Computed properties of MoMnRuZn (F-43m)

MoMnRuZn was built from MoMnFeAl (F-43m) by replacing Al by Zn, then replacing Fe by Ru.

How was it computed?
We optimised the atoms and lattice with plane-wave PBEsol in GPAW, keeping the symmetry. We then ran r2SCAN (Quantum ESPRESSO) on the result. For comparison we relaxed it with the machine-learned potential MACE-MPA-0.

Computing times, on virtual CPUs of a shared Intel Xeon server
Method | k-points | One run
PBEsol (GPAW) | 10×10×10 | 2 min on 2 CPUs
r2SCAN (Quantum ESPRESSO) | 10×10×10 | not given
TM (VASP) | 10×10×10 | not given
MACE-MPA-0 | n/a | under 1 s on 1 CPU
PBEsol+DMFT (w2dynamics) | 18×18×18 | not given
One run is the wall time to compute the 4-atom cell from scratch, at fixed geometry with those k-points, plus any analysis of its bands, orbitals and charges, which differs between methods. DMFT's k-points and times are for primitive cells, which can have fewer atoms, and one run covers its bands and all the iterations of its loop.

The formation energy's elemental references include antiferromagnetic fcc Mn. The density of states is a broadened average over interpolated bands, and can be 20% or more from the value at the Fermi level itself. The spins were started parallel, and another order may lie lower.

Where are the atoms?
data_MoMnRuZn
_symmetry_space_group_name_H-M 'F-43m'
_symmetry_Int_Tables_number 216
_cell_length_a 5.953
_cell_length_b 5.953
_cell_length_c 5.953
_cell_angle_alpha 90
_cell_angle_beta 90
_cell_angle_gamma 90
loop_
_atom_site_label
_atom_site_fract_x
_atom_site_fract_y
_atom_site_fract_z
Zn1 0 0 0.5
Mn1 0.25 0.25 0.25
Ru1 0.25 0.25 0.75
Mo1 0 0 0

What is known of its stability?
At 0 K, MACE-MPA-0 finds no imaginary vibration in a supercell of 32 atoms. In PBEsol it is unstable against its elements.

What does the calculation predict?
Property | Method and value
Formation energy (eV/atom) | PBEsol gives 0.061, MACE-MPA-0 gives 0.023
Spin moment per atom (μB) | PBEsol gives 0.23, r2SCAN gives 0.88
Volume per atom (Å³) | PBEsol gives 13.18, MACE-MPA-0 gives 14.00
Bulk modulus (GPa) | MACE-MPA-0 gives 196
Density of states at E_F (states/eV per atom) | PBEsol gives 0.79, r2SCAN gives 0.85

It has no band gap in PBEsol, and the states at the Fermi level are mainly Mn d and Ru d. Dynamical mean-field theory (PBEsol+DMFT in w2dynamics; U = 6 eV and J = 0.76 eV on Mn d; U = 3.2 eV and J = 0.53 eV on Mo d; U = 4.7 eV and J = 0.62 eV on Ru d) describes the paramagnet at 600 K. Such results depend on U and J. The paramagnet is a metal whose quasiparticles are damped, so its mass enhancement is rough. It has a mass enhancement of 2.3 and unscreened d moments of up to 1.5 μB.